Relaxed structures: Ba2MgS2I2

In Ba2MgS2I2, every S atom was replaced by O, Se or Te. Each began in the structure of Ba2MgS2I2, and the atoms and the lattice relaxed within its symmetry.

Ba2MgS2I2 (I4/mmm), relaxed in LAK (VASP):
{"group": "I4/mmm", "cell": {"a": 5.034, "c": 18.219}, "sites": [["Ba", "4e", 0, 0, 0.3885], ["I", "4e", 0, 0, 0.1819], ["Mg", "2a", 0, 0, 0], ["S", "4c", 0, 0.5, 0]]}

Ba2MgO2I2 (I4/mmm), relaxed in PBEsol (our DFT code):
{"group": "I4/mmm", "cell": {"a": 4.276, "c": 19.281}, "sites": [["Ba", "4e", 0, 0, 0.4119], ["I", "4e", 0, 0, 0.1732], ["Mg", "2a", 0, 0, 0], ["O", "4c", 0, 0.5, 0]]}

Ba2MgO2I2 (I4/mmm), relaxed in LAK (VASP):
{"group": "I4/mmm", "cell": {"a": 4.337, "c": 20.22}, "sites": [["Ba", "4e", 0, 0, 0.4132], ["I", "4e", 0, 0, 0.1724], ["Mg", "2a", 0, 0, 0], ["O", "4c", 0, 0.5, 0]]}

Ba2MgSe2I2 (I4/mmm), relaxed in PBEsol (our DFT code):
{"group": "I4/mmm", "cell": {"a": 5.158, "c": 17.476}, "sites": [["Ba", "4e", 0, 0, 0.3841], ["I", "4e", 0, 0, 0.1815], ["Mg", "2a", 0, 0, 0], ["Se", "4c", 0, 0.5, 0]]}

Ba2MgSe2I2 (I4/mmm), relaxed in LAK (VASP):
{"group": "I4/mmm", "cell": {"a": 5.244, "c": 18.175}, "sites": [["Ba", "4e", 0, 0, 0.3842], ["I", "4e", 0, 0, 0.183], ["Mg", "2a", 0, 0, 0], ["Se", "4c", 0, 0.5, 0]]}

Ba2MgTe2I2 (I4/mmm), unstable to distortion according to a learned potential, relaxed in PBEsol (our DFT code):
{"group": "I4/mmm", "cell": {"a": 5.561, "c": 17.435}, "sites": [["Ba", "4e", 0, 0, 0.3789], ["I", "4e", 0, 0, 0.1819], ["Mg", "2a", 0, 0, 0], ["Te", "4c", 0, 0.5, 0]]}

Ba2MgTe2I2 (I4/mmm), unstable to distortion according to a learned potential, relaxed in LAK (VASP):
{"group": "I4/mmm", "cell": {"a": 5.669, "c": 18.142}, "sites": [["Ba", "4e", 0, 0, 0.3785], ["I", "4e", 0, 0, 0.1844], ["Mg", "2a", 0, 0, 0], ["Te", "4c", 0, 0.5, 0]]}

Ba2MgSe2I2 (I4/mmm), held on the lattice of Ba2MgS2I2, relaxed in r2SCAN (our DFT code):
{"group": "I4/mmm", "cell": {"a": 5.012, "c": 17.926}, "sites": [["Ba", "4e", 0, 0, 0.3832], ["I", "4e", 0, 0, 0.1825], ["Mg", "2a", 0, 0, 0], ["Se", "4c", 0, 0.5, 0]]}

Ba2MgSe2I2 (I4/mmm), held on the lattice of Ba2MgS2I2, relaxed in PBEsol (our DFT code):
{"group": "I4/mmm", "cell": {"a": 4.956, "c": 17.486}, "sites": [["Ba", "4e", 0, 0, 0.3826], ["I", "4e", 0, 0, 0.1823], ["Mg", "2a", 0, 0, 0], ["Se", "4c", 0, 0.5, 0]]}

Ba2MgSe2I2 (I4/mmm), held on the lattice of Ba2MgS2I2, relaxed in LAK (VASP):
{"group": "I4/mmm", "cell": {"a": 5.034, "c": 18.219}, "sites": [["Ba", "4e", 0, 0, 0.3829], ["I", "4e", 0, 0, 0.1838], ["Mg", "2a", 0, 0, 0], ["Se", "4c", 0, 0.5, 0]]}
